Relaxed structures: NiMoO4

In NiMoO4, one Ni atom in 4 was replaced by Li, Au or Bi. All runs used one cell of 24 atoms, in which the atoms and the lattice relaxed.

Li substituting for Ni in NiMoO4 (P2/c), 1 in 4, spin-polarized, not the ground state, relaxed in r2SCAN:
24
Lattice="-4.5019 0 -4.8457 4.6143 0 -4.8313 -4.5581 -5.6538 -0.0072" pbc="T T T"
Mo -2.181 -3.924 -8.471
Ni 0.094 -0.88 -8.451
O -3.361 -5.012 -7.743
O -3.216 -2.214 -7.581
O -1.189 -3.467 -6.912
O -1.021 -0.743 -6.851
Li -4.488 -4.613 -6.055
Mo -2.206 -1.772 -6.05
O -3.426 -0.669 -5.274
O 1.33 -3.467 -5.184
O 1.161 -0.743 -5.245
O -3.185 -3.403 -5.135
O -5.76 -2.214 -4.529
O -1.18 -2.188 -4.503
O -5.615 -5.012 -4.367
O -1.027 -4.983 -4.413
Mo -2.237 -3.876 -3.632
Ni 0.046 -0.88 -3.646
O -3.447 -4.983 -2.852
O -3.293 -2.188 -2.762
O -1.289 -3.403 -2.13
O -1.048 -0.669 -1.99
Ni -4.544 -4.769 -1.217
Mo -2.267 -1.772 -1.215

Li substituting for Ni in NiMoO4 (P2/c), 1 in 4, spin-polarized, not the ground state, relaxed in PBEsol:
24
Lattice="-4.4617 0 -4.8458 4.5638 0 -4.8228 -4.5128 -5.602 -0.0115" pbc="T T T"
Mo -2.167 -3.866 -8.466
Ni 0.085 -0.854 -8.45
O -3.348 -4.976 -7.749
O -3.206 -2.185 -7.596
O -1.177 -3.443 -6.89
O -1.001 -0.738 -6.864
Li -4.449 -4.608 -6.054
Mo -2.187 -1.772 -6.048
O -3.411 -0.655 -5.269
O 1.305 -3.443 -5.196
O 1.129 -0.738 -5.221
O -3.163 -3.371 -5.149
O -5.692 -2.185 -4.513
O -1.164 -2.156 -4.483
O -5.55 -4.976 -4.36
O -1.011 -4.941 -4.417
Mo -2.218 -3.821 -3.631
Ni 0.043 -0.854 -3.636
O -3.425 -4.941 -2.845
O -3.272 -2.156 -2.78
O -1.273 -3.371 -2.114
O -1.025 -0.655 -1.994
Ni -4.5 -4.746 -1.22
Mo -2.249 -1.772 -1.215

Li substituting for Ni in NiMoO4 (P2/c), 1 in 4, spin-polarized, not the ground state, relaxed in r2SCAN+rVV10:
24
Lattice="-4.4748 0 -4.8285 4.6009 0 -4.8277 -4.5378 -5.6259 -0.0004" pbc="T T T"
Mo -2.159 -3.903 -8.449
Ni 0.104 -0.874 -8.429
O -3.335 -4.989 -7.714
O -3.194 -2.202 -7.565
O -1.165 -3.445 -6.893
O -1.005 -0.725 -6.828
Li -4.459 -4.609 -6.036
Mo -2.188 -1.762 -6.033
O -3.404 -0.661 -5.254
O 1.322 -3.445 -5.177
O 1.163 -0.725 -5.242
O -3.169 -3.391 -5.126
O -5.724 -2.202 -4.506
O -1.162 -2.182 -4.486
O -5.583 -4.989 -4.357
O -1.013 -4.967 -4.403
Mo -2.222 -3.859 -3.621
Ni 0.054 -0.874 -3.641
O -3.43 -4.967 -2.839
O -3.281 -2.182 -2.756
O -1.275 -3.391 -2.117
O -1.039 -0.661 -1.989
Ni -4.522 -4.747 -1.207
Mo -2.256 -1.762 -1.209

Au substituting for Ni in NiMoO4 (P2/c), 1 in 4, spin-polarized, not the ground state, relaxed in r2SCAN:
24
Lattice="-4.6271 0 -4.9615 4.6504 0 -4.8624 -4.6387 -5.7696 -0.0495" pbc="T T T"
Ni 0.021 -0.936 -8.664
Mo -2.299 -3.881 -8.621
O -3.504 -5.09 -7.959
O -3.345 -2.31 -7.705
O -1.141 -0.84 -7.05
O -1.312 -3.551 -7.039
Au -4.624 -4.842 -6.19
Mo -2.298 -1.831 -6.142
O -3.502 -0.684 -5.453
O 1.341 -3.551 -5.241
O -3.291 -3.41 -5.201
O 1.17 -0.84 -5.23
O -5.903 -2.31 -4.674
O -1.272 -2.201 -4.614
O -1.121 -5.023 -4.48
O -5.744 -5.09 -4.42
Mo -2.311 -3.928 -3.709
Ni 0.008 -0.936 -3.616
O -3.501 -5.023 -2.938
O -3.35 -2.201 -2.804
O -1.33 -3.41 -2.216
O -1.119 -0.684 -1.965
Ni -4.636 -4.834 -1.278
Mo -2.323 -1.831 -1.275

Au substituting for Ni in NiMoO4 (P2/c), 1 in 4, spin-polarized, not the ground state, relaxed in PBEsol:
24
Lattice="-4.5809 0 -4.974 4.5724 0 -4.8451 -4.5766 -5.7085 -0.0644" pbc="T T T"
Ni 0.003 -0.901 -8.658
Mo -2.296 -3.805 -8.624
O -3.491 -5.049 -7.956
O -3.346 -2.272 -7.73
O -1.131 -0.832 -7.062
O -1.303 -3.524 -7.024
Au -4.582 -4.812 -6.201
Mo -2.288 -1.837 -6.148
O -3.492 -0.669 -5.454
O 1.292 -3.524 -5.25
O -3.279 -3.385 -5.231
O 1.12 -0.832 -5.212
O -5.818 -2.272 -4.673
O -1.267 -2.164 -4.588
O -1.1 -4.971 -4.49
O -5.673 -5.049 -4.446
Mo -2.292 -3.86 -3.714
Ni -0.014 -0.901 -3.616
O -3.483 -4.971 -2.939
O -3.316 -2.164 -2.841
O -1.304 -3.385 -2.198
O -1.091 -0.669 -1.975
Ni -4.578 -4.815 -1.292
Mo -2.295 -1.837 -1.281

Au substituting for Ni in NiMoO4 (P2/c), 1 in 4, spin-polarized, not the ground state, relaxed in r2SCAN+rVV10:
24
Lattice="-4.5968 0 -4.9492 4.6288 0 -4.8586 -4.6128 -5.7434 -0.0453" pbc="T T T"
Ni 0.028 -0.929 -8.653
Mo -2.278 -3.861 -8.604
O -3.477 -5.077 -7.946
O -3.327 -2.3 -7.692
O -1.292 -3.531 -7.02
O -1.126 -0.825 -7.039
Au -4.593 -4.821 -6.175
Mo -2.277 -1.824 -6.13
O -3.478 -0.676 -5.44
O 1.332 -3.531 -5.239
O -3.281 -3.391 -5.191
O 1.166 -0.825 -5.22
O -5.859 -2.3 -4.658
O -1.252 -2.195 -4.601
O -1.11 -5.008 -4.475
O -5.709 -5.077 -4.404
Mo -2.294 -3.909 -3.701
Ni 0.012 -0.929 -3.606
O -3.479 -5.008 -2.926
O -3.337 -2.195 -2.8
O -1.308 -3.391 -2.211
O -1.11 -0.676 -1.961
Ni -4.609 -4.815 -1.271
Mo -2.312 -1.824 -1.271

Bi substituting for Ni in NiMoO4 (P2/c), 1 in 4, spin-polarized, not the ground state, relaxed in r2SCAN:
24
Lattice="-4.7904 0 -5.1095 4.7008 0 -4.9034 -4.7456 -5.7004 -0.1031" pbc="T T T"
Ni -0.106 -0.927 -8.905
Mo -2.451 -3.824 -8.813
O -3.67 -5.08 -8.284
O -3.505 -2.33 -7.845
O -1.473 -3.523 -7.175
O -1.217 -0.787 -7.214
Bi -4.802 -4.631 -6.361
Mo -2.36 -1.814 -6.286
O -3.624 -0.703 -5.652
O 1.361 -3.523 -5.341
O -3.421 -3.336 -5.28
O 1.105 -0.787 -5.302
O -6.098 -2.33 -4.877
O -1.366 -2.163 -4.765
O -1.187 -4.984 -4.568
O -5.933 -5.08 -4.438
Mo -2.406 -3.889 -3.806
Ni -0.006 -0.927 -3.611
O -3.626 -4.984 -3.045
O -3.447 -2.163 -2.847
O -1.391 -3.336 -2.333
O -1.188 -0.703 -1.961
Ni -4.757 -4.773 -1.355
Mo -2.453 -1.814 -1.327

Bi substituting for Ni in NiMoO4 (P2/c), 1 in 4, spin-polarized, not the ground state, relaxed in PBEsol:
24
Lattice="-4.7557 0 -5.0941 4.6541 0 -4.8767 -4.7049 -5.6764 -0.1087" pbc="T T T"
Ni -0.105 -0.909 -8.877
Mo -2.441 -3.793 -8.779
O -3.66 -5.068 -8.275
O -3.505 -2.317 -7.832
O -1.207 -0.804 -7.223
O -1.471 -3.52 -7.133
Bi -4.768 -4.653 -6.34
Mo -2.354 -1.818 -6.272
O -3.618 -0.694 -5.628
O 1.344 -3.52 -5.331
O -3.414 -3.318 -5.276
O 1.08 -0.804 -5.241
O -6.032 -2.317 -4.849
O -1.37 -2.144 -4.731
O -1.189 -4.929 -4.571
O -5.877 -5.068 -4.406
Mo -2.391 -3.84 -3.793
Ni -0.022 -0.909 -3.586
O -3.592 -4.929 -3.016
O -3.411 -2.144 -2.856
O -1.367 -3.318 -2.311
O -1.163 -0.694 -1.959
Ni -4.718 -4.785 -1.355
Mo -2.427 -1.818 -1.314

Bi substituting for Ni in NiMoO4 (P2/c), 1 in 4, spin-polarized, not the ground state, relaxed in r2SCAN+rVV10:
24
Lattice="-4.7667 0 -5.0957 4.683 0 -4.8952 -4.7249 -5.6749 -0.1002" pbc="T T T"
Ni -0.099 -0.927 -8.887
Mo -2.436 -3.808 -8.792
O -3.65 -5.066 -8.263
O -3.492 -2.321 -7.826
O -1.458 -3.508 -7.155
O -1.208 -0.777 -7.204
Bi -4.777 -4.611 -6.345
Mo -2.343 -1.804 -6.269
O -3.606 -0.691 -5.637
O 1.353 -3.508 -5.334
O -3.409 -3.312 -5.265
O 1.103 -0.777 -5.284
O -6.063 -2.321 -4.863
O -1.346 -2.154 -4.75
O -1.178 -4.968 -4.561
O -5.904 -5.066 -4.426
Mo -2.394 -3.872 -3.797
Ni -0.006 -0.927 -3.602
O -3.61 -4.968 -3.033
O -3.441 -2.154 -2.843
O -1.378 -3.312 -2.329
O -1.182 -0.691 -1.956
Ni -4.735 -4.754 -1.349
Mo -2.445 -1.804 -1.325
